Crystal record: Zn6P3IBr2 (P31m)

This crystal was derived from Zn2PI (P3m1; itself made from ZnTe by substitution) by replacing 66.7% of the I by Br in an ordered pattern.

How was it computed?
We optimised the atoms and lattice with plane-wave r2SCAN in VASP, keeping the symmetry. For comparison we relaxed it with PBEsol (VASP).

Computing times, on virtual CPUs of a shared server
Method | k-points | One run
r2SCAN (VASP) | 4×4×4 | not given
r2SCAN (GPAW) | 4×4×4 | 4.2 min on 8 CPUs
PBEsol (VASP) | 4×4×4 | not given
One run is the wall time to compute the 12-atom cell from scratch, at fixed geometry with those k-points, plus any analysis of its bands, orbitals and charges, which differs between methods.

Spin-orbit coupling is left out of the properties listed below, though the crystal holds I. The formation energy's elemental references include the Br2 molecule, the I2 molecule and orthorhombic P.

What does the calculation predict?
Property | Method and value
Band gap (eV) | r2SCAN gives 0.59, PBEsol gives 0.12
Formation energy (eV/atom) | r2SCAN gives −0.500, PBEsol gives −0.373
Volume per atom (Å³) | r2SCAN gives 24.83, PBEsol gives 24.03
Bulk modulus (GPa) | PBEsol gives 31
Harmonic-mean electron mass (m_e) | r2SCAN gives 0.242
Shear modulus (GPa) | PBEsol gives 14

In r2SCAN the gap is direct in this ordered cell; the valence edge is mainly P p, Zn p and Zn d.

What is known of its stability?
At 0 K, PBEsol finds no imaginary vibration at the zone centre.

Where are the atoms?
{"space_group": "P31m (No. 157)", "abc_angstrom": [6.932, 6.932, 7.159], "angles": [90, 90, 120], "sites": [["P", "3c", 0, 0.6659, 0.3873], ["Zn", "3c", 0, 0.6584, 0.0734], ["Zn", "2b", 0.3333, 0.6667, 0.4098], ["Zn", "1a", 0, 0, 0.4025], ["Br", "2b", 0.3333, 0.6667, 0.8895], ["I", "1a", 0, 0, 0.8668]]}